Relaxed structures from a DFT study of Li on In's site in ZnInGaO4 (R3m)

They can include metastable forms and reference structures, such as a clean host or a free molecule. Learned potentials proposed many of the starting structures, and made any amorphous part.

A periodic cell (Ga9In8LiO36Zn9, charge -1, net moment 1 μB), relaxed in DD-RSH-CAM:
63
Lattice="-4.966 -8.6013 0 4.966 -8.6013 0 -1.6553 -4.7785 8.5883" pbc="T T T"
Zn 4.958 -8.595 0.005
Zn 0.023 -11.48 0.203
O -0.009 -15.282 0.603
O -1.669 -12.436 0.576
O 1.684 -12.439 0.592
O -3.308 -9.558 0.561
O 3.299 -9.55 0.604
O 0.005 -9.537 0.576
O -1.652 -6.687 0.565
O 1.664 -6.695 0.563
O 0.001 -3.826 0.568
O 0.011 -17.207 2.509
O -1.672 -14.325 2.527
O 1.669 -14.342 2.524
Ga -1.673 -12.42 2.533
O -3.317 -11.478 2.473
O 0.009 -11.472 2.462
O 3.325 -11.473 2.526
Ga -0.011 -9.541 2.534
O -1.649 -8.588 2.471
O 1.64 -8.591 2.53
Ga -1.649 -6.688 2.526
Ga 1.654 -6.688 2.518
O 0.011 -5.739 2.49
Ga 0.004 -3.827 2.526
Ga 0.002 -15.296 2.577
Ga 1.683 -12.439 2.563
Ga -3.303 -9.56 2.553
Ga 3.318 -9.553 2.577
O -3.233 -9.602 4.441
O -1.703 -18.155 4.485
O -3.303 -15.294 4.474
O -0.026 -15.245 4.483
O -4.951 -12.448 4.462
O -1.65 -12.379 4.46
O 1.649 -12.419 4.49
O -0.036 -9.583 4.46
O -1.626 -6.689 4.461
Li 0.182 -17.341 5.258
In -1.637 -14.285 5.433
In 1.621 -8.641 5.432
In 1.637 -14.379 5.547
In 3.338 -11.431 5.548
In 0 -11.467 5.569
In -3.337 -11.42 5.553
In -1.711 -8.599 5.553
In -0.006 -5.73 5.554
O -3.28 -13.396 6.57
O -0.022 -13.372 6.594
O -4.969 -10.603 6.608
O -1.641 -10.518 6.611
O 1.639 -10.494 6.594
O 0.033 -7.662 6.57
O -3.22 -7.588 6.617
O -1.661 -4.771 6.594
O -1.889 -16.11 6.753
Zn -4.968 -10.519 8.541
Zn -3.303 -7.637 8.545
Zn -3.315 -13.37 8.567
Zn 0.008 -13.382 8.573
Zn -1.658 -10.51 8.584
Zn 1.662 -10.517 8.574
Zn -0.01 -7.645 8.566

A periodic cell (Ga9In8LiO36Zn9, charge -2), relaxed in DD-RSH-CAM:
63
Lattice="-4.966 -8.6013 0 4.966 -8.6013 0 -1.6553 -4.7785 8.5883" pbc="T T T"
Zn 0 -17.199 0.01
Zn -1.647 -14.332 0.003
Zn 1.659 -8.604 0.004
O -0.002 -15.285 0.591
O -1.649 -12.418 0.577
O 1.648 -12.417 0.575
O -3.302 -9.559 0.573
O 0.001 -9.561 0.577
O 3.307 -9.554 0.59
O -1.646 -6.69 0.559
O 1.657 -6.686 0.561
O 0.009 -3.824 0.556
O 0.007 -17.204 2.48
O -1.671 -14.328 2.482
O 1.681 -14.331 2.485
Ga -1.654 -12.422 2.542
Ga 1.664 -12.425 2.536
O -3.312 -11.484 2.476
O 0.004 -11.466 2.531
O 3.323 -11.488 2.481
Ga 0.002 -9.552 2.543
O -1.639 -8.585 2.477
O 1.643 -8.584 2.479
Ga -1.646 -6.685 2.52
Ga 1.652 -6.683 2.525
O 0.003 -5.732 2.476
Ga 0.004 -3.827 2.518
Ga 0.006 -15.287 2.574
Ga -3.304 -9.557 2.569
Ga 3.312 -9.56 2.571
O 0.003 -15.181 4.443
O -3.213 -9.609 4.438
O 3.212 -9.614 4.438
O -3.33 -15.277 4.45
O -4.962 -12.442 4.452
O -1.66 -12.429 4.478
O 1.666 -12.426 4.48
O 0.006 -9.544 4.479
O -1.632 -6.678 4.455
In -1.632 -14.371 5.54
In 1.632 -14.369 5.548
In 0.001 -11.465 5.527
In -3.331 -11.42 5.544
In 3.336 -11.424 5.549
In -1.704 -8.604 5.544
In 1.706 -8.597 5.54
Li 0.01 -17.174 5.604
In 0.004 -5.727 5.555
O -1.747 -16.188 6.609
O -3.305 -13.372 6.582
O -0.002 -13.353 6.612
O -4.965 -10.622 6.619
O -1.633 -10.52 6.606
O 1.635 -10.517 6.612
O -3.216 -7.586 6.616
O -0.001 -7.645 6.578
O -1.659 -4.774 6.592
Zn -0.005 -19.11 8.546
Zn -1.651 -16.246 8.529
Zn 1.652 -16.24 8.545
Zn -3.309 -13.382 8.567
Zn -1.653 -10.51 8.574
Zn 0.006 -7.64 8.565

A periodic cell (Ga9In8LiO36Zn9, charge -1, net moment 1 μB), relaxed in DD-RSH-CAM:
63
Lattice="-4.966 -8.6013 0 4.966 -8.6013 0 -1.6553 -4.7785 8.5883" pbc="T T T"
Zn -0.007 -17.194 0.012
Zn 0.025 -11.478 0.18
O -0.006 -15.276 0.598
O -1.659 -12.426 0.58
O 1.677 -12.432 0.592
O -3.304 -9.557 0.561
O 3.298 -9.552 0.599
O 0.004 -9.546 0.579
O -1.654 -6.684 0.562
O 1.665 -6.691 0.563
O 0.001 -3.821 0.563
O 0.012 -17.204 2.495
O -1.67 -14.324 2.524
O 1.67 -14.338 2.523
Ga -1.67 -12.418 2.533
O -3.315 -11.477 2.468
O 0.01 -11.469 2.471
O 3.326 -11.472 2.522
Ga -0.008 -9.539 2.533
O -1.645 -8.585 2.466
O 1.642 -8.587 2.525
Ga -1.648 -6.686 2.524
Ga 1.653 -6.683 2.518
O 0.009 -5.734 2.482
Ga 0.005 -3.824 2.524
Ga 0.005 -15.292 2.578
Ga 1.684 -12.435 2.563
Ga -3.3 -9.558 2.551
Ga 3.318 -9.553 2.577
O -3.219 -9.604 4.436
O -1.707 -18.158 4.478
O -3.307 -15.288 4.469
O -0.022 -15.24 4.479
O -4.951 -12.443 4.46
O -1.653 -12.379 4.458
O 1.655 -12.419 4.493
O -0.034 -9.573 4.459
O -1.627 -6.686 4.46
Li 0.21 -17.331 5.325
In -1.634 -14.284 5.432
In 1.626 -8.638 5.431
In 1.638 -14.374 5.545
In 3.34 -11.427 5.546
In 0.003 -11.464 5.56
In -3.334 -11.424 5.551
In -1.702 -8.595 5.552
In -0.011 -5.723 5.556
O -3.282 -13.397 6.568
O -0.018 -13.367 6.594
O -4.963 -10.59 6.602
O -1.641 -10.515 6.607
O 1.64 -10.494 6.594
O 0.035 -7.654 6.568
O -3.232 -7.598 6.607
O -1.663 -4.767 6.598
O -1.885 -16.109 6.749
Zn -4.969 -10.516 8.536
Zn -3.304 -7.635 8.539
Zn -3.302 -19.111 8.577
Zn -3.312 -13.371 8.566
Zn 0.006 -13.382 8.577
Zn -1.656 -10.508 8.582
Zn -0.004 -7.642 8.565

A periodic cell (Ga9In8LiO36Zn9, charge +2), relaxed in DD-RSH-CAM:
63
Lattice="-4.966 -8.6013 0 4.966 -8.6013 0 -1.6553 -4.7785 8.5883" pbc="T T T"
Zn -1.695 -8.549 0.051
Zn 0.056 -11.47 0.187
Zn 3.26 -11.464 0.208
O -0.007 -15.265 0.346
O -1.636 -12.428 0.537
O 0.01 -9.523 0.522
O 1.678 -6.651 0.55
O -0.016 -3.817 0.534
O 1.653 -12.516 0.634
O -3.336 -9.557 0.581
O 3.311 -9.517 0.58
O -1.699 -6.62 0.605
Ga -0.002 -15.295 2.165
O -0.001 -11.456 2.449
Ga -1.653 -12.426 2.514
O -3.302 -11.49 2.467
O 3.313 -11.47 2.452
Ga -3.304 -9.55 2.529
Ga -0.005 -9.522 2.47
Ga 3.305 -9.519 2.544
O -1.649 -8.568 2.464
O 1.64 -8.553 2.519
Ga -1.689 -6.68 2.538
Ga 1.684 -6.671 2.509
Ga 0.012 -3.836 2.52
O 0 -17.102 2.566
O -1.563 -14.375 2.604
Ga 1.646 -12.445 2.562
O 0.009 -5.766 2.558
O 1.527 -14.401 2.72
O -1.712 -18.17 4.427
O -4.963 -12.45 4.444
O -3.237 -9.575 4.422
O -0.024 -9.567 4.394
O -3.211 -15.271 4.548
O -1.653 -12.408 4.46
O 1.667 -12.367 4.464
O -1.721 -6.701 4.531
Li 0.018 -17.836 5.098
In 1.629 -8.634 5.348
In -1.652 -8.64 5.425
In 1.761 -14.161 5.544
In -3.331 -11.426 5.506
In -0.011 -11.422 5.5
In 3.346 -11.411 5.522
In 0.007 -5.723 5.53
In -1.758 -14.155 5.642
O 0.045 -16.207 5.943
O 0.025 -13.356 6.486
O -4.949 -10.558 6.496
O 1.635 -10.444 6.505
O -0.002 -7.665 6.522
O -3.363 -13.327 6.641
O -1.655 -10.47 6.566
O -1.614 -4.745 6.58
O 1.22 -15.954 6.652
O -1.138 -15.94 6.654
Zn -4.925 -10.483 8.39
Zn 1.61 -10.458 8.448
Zn -1.644 -4.813 8.531
Zn 0.013 -13.348 8.553
Zn -1.672 -10.499 8.562
Zn -0.004 -7.649 8.552
